Relaxed structures: NiSe

Films of NiSe with (0001) faces were cut to different thicknesses. Each has the bulk's composition, and bare surfaces. The in-plane lattice was held at the bulk's, and all atoms relaxed.

NiSe (P63/m), relaxed in r2SCAN:
{"group": "P6_3/m", "cell": {"a": 8.824, "c": 3.768}, "sites": [["Ni", "6h", 0.0414, 0.4261, 0.25], ["Se", "6h", 0.1168, 0.7136, 0.25]]}

NiSe (P63/m), relaxed in PBEsol:
{"group": "P6_3/m", "cell": {"a": 8.776, "c": 3.734}, "sites": [["Ni", "6h", 0.0399, 0.426, 0.25], ["Se", "6h", 0.1183, 0.7152, 0.25]]}

NiSe (P63/m), relaxed in r2SCAN+rVV10:
{"group": "P6_3/m", "cell": {"a": 8.772, "c": 3.76}, "sites": [["Ni", "6h", 0.0404, 0.4259, 0.25], ["Se", "6h", 0.117, 0.715, 0.25]]}

The (0001) surface of NiSe (P63/m), 3.7 Å film, relaxed in r2SCAN:
12
Lattice="8.8237 0 0 -4.4119 7.6416 0 0 0 14.8671" pbc="T T F"
Se 0.952 2.943 6.421
Se -2.339 5.346 6.421
Se 1.387 6.995 6.421
Ni -0.951 3.782 7.216
Ni 1.612 4.928 7.216
Ni -0.662 6.574 7.216
Ni 5.073 1.068 7.651
Ni 2.8 2.714 7.651
Ni 5.362 3.86 7.651
Se 3.024 0.647 8.446
Se 6.751 2.296 8.446
Se 3.46 4.699 8.446

The (0001) surface of NiSe (P63/m), 3.7 Å film, relaxed in PBEsol:
12
Lattice="8.776 0 0 -4.388 7.6003 0 0 0 14.8671" pbc="T T F"
Se 0.942 2.913 6.433
Se -2.336 5.328 6.433
Se 1.394 6.959 6.433
Ni -0.942 3.775 7.225
Ni 1.59 4.897 7.225
Ni -0.648 6.528 7.225
Ni 5.036 1.072 7.642
Ni 2.798 2.703 7.642
Ni 5.33 3.825 7.642
Se 2.994 0.641 8.434
Se 6.724 2.272 8.434
Se 3.446 4.687 8.434

The (0001) surface of NiSe (P63/m), 3.7 Å film, relaxed in r2SCAN+rVV10:
12
Lattice="8.772 0 0 -4.386 7.5968 0 0 0 14.8671" pbc="T T F"
Se 0.952 2.912 6.413
Se -2.34 5.316 6.413
Se 1.388 6.965 6.413
Ni -0.94 3.764 7.211
Ni 1.596 4.9 7.211
Ni -0.656 6.529 7.211
Ni 5.042 1.068 7.656
Ni 2.79 2.697 7.656
Ni 5.326 3.832 7.656
Se 2.998 0.632 8.454
Se 6.726 2.281 8.454
Se 3.434 4.685 8.454

The (0001) surface of NiSe (P63/m), 5.6 Å film, relaxed in r2SCAN:
18
Lattice="8.8237 0 0 -4.4119 7.6416 0 0 0 16.7342" pbc="T T F"
Se 0.662 2.678 6.518
Se -2.424 5.729 6.518
Se 1.762 6.876 6.518
Ni -1.043 4.013 7.088
Ni 1.458 4.732 7.088
Ni -0.415 6.538 7.088
Ni 5.617 0.459 8.367
Se 3.361 0.73 8.367
Ni 2.001 2.548 8.367
Se 6.511 2.546 8.367
Se 3.364 4.366 8.367
Ni 5.618 4.635 8.367
Ni -1.043 4.013 9.646
Ni 1.458 4.732 9.646
Ni -0.415 6.538 9.646
Se 0.662 2.678 10.216
Se -2.424 5.729 10.216
Se 1.762 6.876 10.216

The (0001) surface of NiSe (P63/m), 5.6 Å film, relaxed in PBEsol:
18
Lattice="8.776 0 0 -4.388 7.6003 0 0 0 16.7342" pbc="T T F"
Se 0.637 2.649 6.534
Se -2.412 5.724 6.534
Se 1.775 6.827 6.534
Ni -1.034 4.014 7.106
Ni 1.428 4.698 7.106
Ni -0.394 6.489 7.106
Ni 5.586 0.449 8.367
Se 3.334 0.727 8.367
Ni 1.984 2.538 8.367
Se 6.479 2.524 8.367
Se 3.351 4.349 8.367
Ni 5.594 4.613 8.367
Ni -1.034 4.014 9.628
Ni 1.428 4.698 9.628
Ni -0.394 6.489 9.628
Se 0.637 2.649 10.2
Se -2.412 5.724 10.2
Se 1.775 6.827 10.2

The (0001) surface of NiSe (P63/m), 5.6 Å film, relaxed in r2SCAN+rVV10:
18
Lattice="8.772 0 0 -4.386 7.5968 0 0 0 16.7342" pbc="T T F"
Se 0.648 2.646 6.513
Se -2.419 5.712 6.513
Se 1.771 6.836 6.513
Ni -1.041 3.994 7.089
Ni 1.448 4.698 7.089
Ni -0.406 6.502 7.089
Ni 5.594 0.448 8.367
Se 3.343 0.727 8.367
Ni 1.977 2.528 8.367
Se 6.471 2.532 8.367
Se 3.344 4.338 8.367
Ni 5.586 4.62 8.367
Ni -1.041 3.994 9.645
Ni 1.448 4.698 9.645
Ni -0.406 6.502 9.645
Se 0.648 2.646 10.221
Se -2.419 5.712 10.221
Se 1.771 6.836 10.221

The (0001) surface of NiSe (P63/m), 7.5 Å film, relaxed in r2SCAN:
24
Lattice="8.8237 0 0 -4.4119 7.6416 0 0 0 18.6012" pbc="T T F"
Se 1.268 3.698 6.423
Se -1.843 4.694 6.423
Se 0.575 6.891 6.423
Ni -0.397 3.597 7.932
Ni 1.495 5.499 7.932
Ni -1.098 6.186 7.932
Ni 5.119 0.355 8.357
Se 2.878 0.882 8.436
Se 6.621 2.051 8.436
Ni 2.16 3.03 8.357
Ni 5.956 4.256 8.357
Se 3.737 4.708 8.436
Se 0.675 2.934 10.165
Ni -1.544 3.386 10.244
Ni 2.252 4.611 10.244
Se -2.209 5.59 10.165
Se 1.534 6.759 10.165
Ni -0.707 7.286 10.244
Ni 5.51 1.455 10.669
Ni 2.917 2.142 10.669
Ni 4.809 4.044 10.669
Se 3.837 0.751 12.178
Se 6.255 2.948 12.178
Se 3.143 3.943 12.178

The (0001) surface of NiSe (P63/m), 7.5 Å film, relaxed in PBEsol:
24
Lattice="8.776 0 0 -4.388 7.6003 0 0 0 18.6012" pbc="T T F"
Se 1.24 3.732 6.429
Se -1.776 4.66 6.429
Se 0.536 6.809 6.429
Ni -0.372 3.567 7.975
Ni 1.485 5.495 7.975
Ni -1.113 6.139 7.975
Ni 5.107 0.328 8.348
Ni 2.118 3.013 8.348
Ni 5.938 4.259 8.348
Se 2.881 0.884 8.42
Se 6.57 2.053 8.42
Se 3.713 4.664 8.42
Se 0.675 2.937 10.181
Se -2.182 5.547 10.181
Se 1.507 6.716 10.181
Ni -1.55 3.341 10.253
Ni 2.27 4.587 10.253
Ni -0.719 7.273 10.253
Ni 5.501 1.462 10.626
Ni 2.903 2.105 10.626
Ni 4.76 4.034 10.626
Se 3.852 0.792 12.172
Se 6.164 2.94 12.172
Se 3.148 3.869 12.172

The (0001) surface of NiSe (P63/m), 7.5 Å film, relaxed in r2SCAN+rVV10:
24
Lattice="8.772 0 0 -4.386 7.5968 0 0 0 18.6012" pbc="T T F"
Se 1.268 3.682 6.418
Se -1.831 4.657 6.418
Se 0.563 6.854 6.418
Ni -0.39 3.574 7.934
Ni 1.486 5.472 7.934
Ni -1.096 6.147 7.934
Ni 5.085 0.348 8.356
Se 2.849 0.875 8.436
Se 6.59 2.03 8.436
Ni 2.145 3.019 8.356
Ni 5.928 4.23 8.356
Se 3.719 4.692 8.436
Se 0.667 2.905 10.165
Ni -1.542 3.367 10.245
Ni 2.241 4.578 10.245
Se -2.204 5.567 10.165
Se 1.537 6.722 10.165
Ni -0.699 7.249 10.245
Ni 5.482 1.45 10.667
Ni 2.9 2.124 10.667
Ni 4.776 4.023 10.667
Se 3.823 0.743 12.184
Se 6.217 2.939 12.184
Se 3.118 3.915 12.184
